Crystal record: RuCoIrPdSi8 (Pmm2)

RuCoIrPdSi8 was modelled from RuCo2NiSi8 (Pmmm; itself made from NiSi2 by substitution) by replacing 50% of the Co by Ir in an ordered pattern, then replacing Ni by Pd.

PBEsol: plane-wave DFT, gave the structure

Computing times, on virtual CPUs of a shared Intel Xeon (Granite Rapids) server
Method | k-points | One run
PBEsol | 8×5×4 | 3.2 min on 1 CPU
r2SCAN | 8×5×4 | 1.7 min on 1 CPU
One run is the wall time to compute the 12-atom cell from scratch, at fixed geometry with those k-points, plus any analysis of its bands, orbitals and charges, which differs between methods.

A machine-learned potential finds that this structure, once disturbed, distorts and gains at least 19 meV per atom. The density of states is a broadened average over interpolated bands, and can be 20% or more from the value at the Fermi level itself. The properties listed below are for a state with no moment on Co.

The crystal is orthorhombic (Pmm2). Its primitive cell in POSCAR format:
RuCoIrPdSi8
1.0
3.8387 0 0
0 5.9456 0
0 0 7.6113
Si Ir Co Pd Ru
8 1 1 1 1
Direct
0 0.2342 0.011
0 0.7585 0.489
0 0.2415 0.489
0 0.7658 0.011
0.5 0.7407 0.7425
0.5 0.2112 0.2566
0.5 0.7888 0.2566
0.5 0.2593 0.7425
0 0 0.7509
0 0 0.2492
0.5 0.5 0.0207
0.5 0.5 0.481

Method | Formation energy (eV/atom) | Volume per atom (Å³) | Density of states within 0.4 eV of E_F (states/eV per atom)
PBEsol | −0.460 | 14.48 | 0.32

It has no band gap in PBEsol. The machine-learned potential SevenNet-0 has no result, as it relaxes the parent to another structure.